Relaxed structures: Ge3Si5

One point defect at a time was put into Ge3Si5: Ge vacancy (site 1 of 3); Ge vacancy (site 3 of 3); Ge interstitial. The perfect cell has 32 atoms. Its lattice was held, and the atoms relaxed.

Ge3Si5 (P3m1), relaxed in PBEsol (GPAW):
{"group": "P3m1", "cell": {"a": 3.894, "c": 12.844}, "sites": [["Ge", "1c", "2/3", "1/3", 0.2794], ["Ge", "1c", "2/3", "1/3", 0.4714], ["Ge", "1c", "2/3", "1/3", 0.9676], ["Si", "1b", "1/3", "2/3", 0.0318], ["Si", "1b", "1/3", "2/3", 0.2157], ["Si", "1b", "1/3", "2/3", 0.5352], ["Si", "1b", "1/3", "2/3", 0.7196], ["Si", "1c", "2/3", "1/3", 0.7792]]}

A neutral Ge vacancy (site 1 of 3) in Ge3Si5 (P3m1), 32-atom cell, relaxed in PBEsol (GPAW):
{"group": "P3m1", "cell": {"a": 7.788, "c": 12.844}, "sites": [["Ge", "1a", 0, 0, 0.5297], ["Ge", "1a", 0, 0, 0.7223], ["Ge", "3d", 0.0022, 0.5011, 0.5272], ["Ge", "3d", 0.0028, 0.5014, 0.7224], ["Ge", "3d", 0.5005, 0.001, 0.0333], ["Si", "1a", 0, 0, 0.1972], ["Si", "1c", "2/3", "1/3", 0.2818], ["Si", "1c", "2/3", "1/3", 0.4665], ["Si", "1c", "2/3", "1/3", 0.7826], ["Si", "1c", "2/3", "1/3", 0.9672], ["Si", "3d", 0.1595, 0.3189, 0.9766], ["Si", "3d", 0.1629, 0.3259, 0.2736], ["Si", "3d", 0.1649, 0.3298, 0.4612], ["Si", "3d", 0.1661, 0.3323, 0.7912], ["Si", "3d", 0.5005, 0.0011, 0.2213]]}

A neutral Ge vacancy (site 3 of 3) in Ge3Si5 (P3m1), 32-atom cell, relaxed in PBEsol (GPAW):
{"group": "P3m1", "cell": {"a": 7.788, "c": 12.844}, "sites": [["Ge", "1a", 0, 0, 0.0292], ["Ge", "1a", 0, 0, 0.5616], ["Ge", "3d", 0.0009, 0.5004, 0.525], ["Ge", "3d", 0.0022, 0.5011, 0.0319], ["Ge", "3d", 0.5019, 0.0039, 0.7163], ["Si", "1a", 0, 0, 0.2186], ["Si", "1c", "2/3", "1/3", 0.2788], ["Si", "1c", "2/3", "1/3", 0.4633], ["Si", "1c", "2/3", "1/3", 0.7857], ["Si", "1c", "2/3", "1/3", 0.9701], ["Si", "3d", 0.0018, 0.5009, 0.2229], ["Si", "3d", 0.16, 0.32, 0.471], ["Si", "3d", 0.1646, 0.3293, 0.2836], ["Si", "3d", 0.1658, 0.3317, 0.7776], ["Si", "3d", 0.1671, 0.3343, 0.9624]]}

A neutral Ge interstitial in Ge3Si5 (P3m1), 32-atom cell, relaxed in PBEsol (GPAW):
33
Lattice="7.788 0 0 -3.894 6.7446 0 0 0 12.844" pbc="T T T"
Ge 3.894 2.187 0.356
Ge -1.986 5.557 0.385
Ge 1.986 5.557 0.385
Ge 0 2.238 0.52
Si 3.894 2.175 2.784
Si -1.952 5.558 2.805
Si 1.952 5.558 2.805
Si 0 2.19 2.915
Si 1.964 1.052 3.564
Si 5.825 1.052 3.564
Si 3.894 4.423 3.553
Si 0 4.458 3.57
Si 1.97 1.049 5.914
Si 5.819 1.049 5.914
Si 3.894 4.421 5.926
Si 0 4.461 5.924
Ge 0 2.182 6.621
Ge -1.954 5.558 6.749
Ge 1.954 5.558 6.749
Ge 3.894 2.178 6.765
Ge 0 2.056 9.056
Ge 3.894 2.204 9.24
Ge -1.962 5.546 9.218
Ge 1.962 5.546 9.218
Ge 0 4.295 10.01
Si 3.894 4.443 10.049
Si 1.931 1.056 10.052
Si 5.857 1.056 10.052
Si 0 6.702 11.319
Si 1.875 1.09 12.399
Si 5.913 1.09 12.399
Si 0 4.446 12.421
Si 3.894 4.422 12.378
